Relaxed structures: Y5AsSb4

Films of Y5AsSb4 with (100) faces were cut to different thicknesses. Each has the bulk's composition, and bare surfaces. Indices refer to the conventional cell of the ordered crystal (I4/mmm). On the cubic axes of the simpler crystal in which As and Sb aren't told apart, (100) is of the type {110}. The in-plane lattice was held at the bulk's, and all atoms relaxed.

The (100) surface of Y5AsSb4 (I4/mmm), 4.3 Å film, relaxed in r2SCAN:
20
Lattice="30.6521 0 0 0 4.3434 0 0 0 15.1399" pbc="T T F"
Sb 12.243 2.172 6.091
Sb 18.409 2.172 6.091
Sb 6.05 2.172 6.33
Sb 24.602 2.172 6.33
Y 15.326 2.172 6.652
As 0 2.172 6.793
Y 9.177 2.172 6.804
Y 21.475 2.172 6.804
Y 2.95 2.172 7.045
Y 27.702 2.172 7.045
Y 12.376 0 8.095
Y 18.276 0 8.095
Y 6.149 0 8.336
As 15.326 0 8.347
Y 24.503 0 8.336
Y 0 0 8.488
Sb 9.276 0 8.81
Sb 21.376 0 8.81
Sb 3.083 0 9.049
Sb 27.569 0 9.049

The (100) surface of Y5AsSb4 (I4/mmm), 4.3 Å film, relaxed in PBEsol:
20
Lattice="30.2068 0 0 0 4.2799 0 0 0 15.1399" pbc="T T F"
Sb 12.061 2.14 6.095
Sb 18.146 2.14 6.095
Sb 5.959 2.14 6.336
Sb 24.248 2.14 6.336
Y 15.103 2.14 6.634
As 0 2.14 6.801
Y 9.039 2.14 6.79
Y 21.167 2.14 6.79
Y 2.907 2.14 7.034
Y 27.299 2.14 7.034
Y 12.196 0 8.106
Y 18.011 0 8.106
As 15.103 0 8.339
Y 6.064 0 8.35
Y 24.143 0 8.35
Y 0 0 8.506
Sb 9.144 0 8.804
Sb 21.062 0 8.804
Sb 3.042 0 9.045
Sb 27.164 0 9.045

The (100) surface of Y5AsSb4 (I4/mmm), 6.4 Å film, relaxed in r2SCAN:
30
Lattice="30.6521 0 0 0 4.3434 0 0 0 17.2799" pbc="T T F"
Sb 6.052 2.172 6.297
Sb 12.275 2.172 6.31
Sb 18.377 2.172 6.31
Sb 24.6 2.172 6.297
As 0 2.172 6.55
Y 2.85 2.172 6.613
Y 9.145 2.172 6.599
Y 21.507 2.172 6.599
Y 27.802 2.172 6.613
Y 15.326 2.172 6.766
Y 0 0 8.64
Sb 3.059 0 8.64
Y 6.114 0 8.64
Sb 9.222 0 8.64
Y 12.341 0 8.64
As 15.326 0 8.64
Y 18.311 0 8.64
Sb 21.43 0 8.64
Y 24.538 0 8.64
Sb 27.593 0 8.64
Y 15.326 2.172 10.514
As 0 2.172 10.73
Y 2.85 2.172 10.667
Y 9.145 2.172 10.681
Y 21.507 2.172 10.681
Y 27.802 2.172 10.667
Sb 6.052 2.172 10.983
Sb 12.275 2.172 10.97
Sb 18.377 2.172 10.97
Sb 24.6 2.172 10.983

The (100) surface of Y5AsSb4 (I4/mmm), 6.4 Å film, relaxed in PBEsol:
30
Lattice="30.2068 0 0 0 4.2799 0 0 0 17.2799" pbc="T T F"
Sb 5.959 2.14 6.315
Sb 12.089 2.14 6.327
Sb 18.118 2.14 6.327
Sb 24.248 2.14 6.315
As 0 2.14 6.568
Y 2.814 2.14 6.626
Y 9.012 2.14 6.612
Y 21.195 2.14 6.612
Y 27.393 2.14 6.626
Y 15.103 2.14 6.787
Y 0 0 8.64
Sb 3.025 0 8.64
Y 6.037 0 8.64
Sb 9.097 0 8.64
Y 12.169 0 8.64
As 15.103 0 8.64
Y 18.038 0 8.64
Sb 21.109 0 8.64
Y 24.17 0 8.64
Sb 27.182 0 8.64
Y 15.103 2.14 10.493
As 0 2.14 10.712
Y 2.814 2.14 10.654
Y 9.012 2.14 10.668
Y 21.195 2.14 10.668
Y 27.393 2.14 10.654
Sb 5.959 2.14 10.965
Sb 12.089 2.14 10.953
Sb 18.118 2.14 10.953
Sb 24.248 2.14 10.965
